Relaxed structures: HfWO5

In HfWO5, every Hf atom was replaced by Ti, Nb or Sn. Each began in the structure of HfWO5, and the atoms and the lattice relaxed within its symmetry.

NbWO5 (Amm2), relaxed in PBE (VASP):
{"group": "Amm2", "cell": {"a": 3.853, "b": 3.83, "c": 13.083}, "sites": [["Nb", "2a", 0, 0, 0.1421], ["O", "2a", 0, 0, 0.3218], ["O", "2a", 0, 0, 0.6894], ["O", "2a", 0, 0, 0.9963], ["O", "2b", 0.5, 0, 0.1461], ["O", "2b", 0.5, 0, 0.8518], ["W", "2a", 0, 0, 0.8524]]}

TiWO5 (Pmn21), held on the lattice of HfWO5, relaxed in PBE (VASP):
{"group": "Pmn2_1", "cell": {"a": 3.861, "b": 3.947, "c": 13.347}, "sites": [["O", "2a", 0, 0.0063, 0.6724], ["O", "2a", 0, 0.4905, 0.1514], ["O", "2a", 0, 0.5173, 0.859], ["O", "2a", 0, 0.9896, 0.0119], ["O", "2a", 0, 0.9989, 0.3029], ["Ti", "2a", 0, 0.9461, 0.8545], ["W", "2a", 0, 0.9424, 0.148]]}
